Relaxed structures: ScGaAl2O6

Biaxial strain was applied to ScGaAl2O6 in the (0001) plane. Positive strain is tensile. The atoms and the rest of the lattice relaxed, so that the only stress is the imposed one.

ScGaAl2O6 (R3), relaxed in PBEsol (SIESTA):
{"group": "R3", "cell": {"a": 4.979, "c": 13.508}, "sites": [["Al", "3a", 0, 0, 0.3481], ["Al", "3a", 0, 0, 0.6523], ["Ga", "3a", 0, 0, 0.8614], ["O", "9b", 0.0081, 0.311, 0.2544], ["O", "9b", 0.0506, 0.6953, 0.4128], ["Sc", "3a", 0, 0, 0.1367]]}

ScGaAl2O6 (R3), +1.5% biaxial strain in the (0001) plane, relaxed in PBE (VASP):
{"group": "R3", "cell": {"a": 5.076, "c": 13.542}, "sites": [["Al", "3a", 0, 0, 0.3491], ["Al", "3a", 0, 0, 0.6525], ["Ga", "3a", 0, 0, 0.8615], ["O", "9b", 0.0073, 0.312, 0.2545], ["O", "9b", 0.0506, 0.6956, 0.4121], ["Sc", "3a", 0, 0, 0.1371]]}

ScGaAl2O6 (R3), +1.5% biaxial strain in the (0001) plane, relaxed in PBEsol (SIESTA):
{"group": "R3", "cell": {"a": 5.053, "c": 13.367}, "sites": [["Al", "3a", 0, 0, 0.3493], ["Al", "3a", 0, 0, 0.6516], ["Ga", "3a", 0, 0, 0.862], ["O", "9b", 0.007, 0.3097, 0.2543], ["O", "9b", 0.0511, 0.6946, 0.4129], ["Sc", "3a", 0, 0, 0.1356]]}

ScGaAl2O6 (R3), +3% biaxial strain in the (0001) plane, relaxed in PBE (VASP):
{"group": "R3", "cell": {"a": 5.151, "c": 13.416}, "sites": [["Al", "3a", 0, 0, 0.3502], ["Al", "3a", 0, 0, 0.6521], ["Ga", "3a", 0, 0, 0.862], ["O", "9b", 0.0063, 0.3108, 0.2543], ["O", "9b", 0.0509, 0.6951, 0.4122], ["Sc", "3a", 0, 0, 0.1362]]}

ScGaAl2O6 (R3), +3% biaxial strain in the (0001) plane, relaxed in PBEsol (SIESTA):
{"group": "R3", "cell": {"a": 5.128, "c": 13.23}, "sites": [["Al", "3a", 0, 0, 0.3504], ["Al", "3a", 0, 0, 0.6509], ["Ga", "3a", 0, 0, 0.8625], ["O", "9b", 0.0059, 0.3084, 0.2542], ["O", "9b", 0.0514, 0.6939, 0.4131], ["Sc", "3a", 0, 0, 0.1346]]}

ScGaAl2O6 (R3), +4.5% biaxial strain in the (0001) plane, relaxed in PBE (VASP):
{"group": "R3", "cell": {"a": 5.226, "c": 13.296}, "sites": [["Al", "3a", 0, 0, 0.3482], ["Al", "3a", 0, 0, 0.6488], ["Ga", "3a", 0, 0, 0.1376], ["O", "9b", 0.0233, 0.6388, 0.9211], ["O", "9b", 0.029, 0.3571, 0.4125], ["Sc", "3a", 0, 0, 0.8646]]}

ScGaAl2O6 (R3), +4.5% biaxial strain in the (0001) plane, relaxed in PBEsol (SIESTA):
{"group": "R3", "cell": {"a": 5.203, "c": 13.099}, "sites": [["Al", "3a", 0, 0, 0.3515], ["Al", "3a", 0, 0, 0.6504], ["Ga", "3a", 0, 0, 0.8629], ["O", "9b", 0.0047, 0.3071, 0.2541], ["O", "9b", 0.0516, 0.6932, 0.4132], ["Sc", "3a", 0, 0, 0.1335]]}

ScGaAl2O6 (R3), +4.5% biaxial strain in the (0001) plane, other dimensions held, relaxed in PBE (VASP):
{"group": "R3", "cell": {"a": 5.226, "c": 13.674}, "sites": [["Al", "3a", 0, 0, 0.3462], ["Al", "3a", 0, 0, 0.6498], ["Ga", "3a", 0, 0, 0.1362], ["O", "9b", 0.0227, 0.6403, 0.9223], ["O", "9b", 0.029, 0.3566, 0.4127], ["Sc", "3a", 0, 0, 0.8629]]}

ScGaAl2O6 (R3), +4.5% biaxial strain in the (0001) plane, other dimensions held, relaxed in PBEsol (SIESTA):
{"group": "R3", "cell": {"a": 5.203, "c": 13.508}, "sites": [["Al", "3a", 0, 0, 0.3502], ["Al", "3a", 0, 0, 0.6523], ["Ga", "3a", 0, 0, 0.8633], ["O", "9b", 0.0055, 0.3078, 0.254], ["O", "9b", 0.0497, 0.6916, 0.4122], ["Sc", "3a", 0, 0, 0.1357]]}
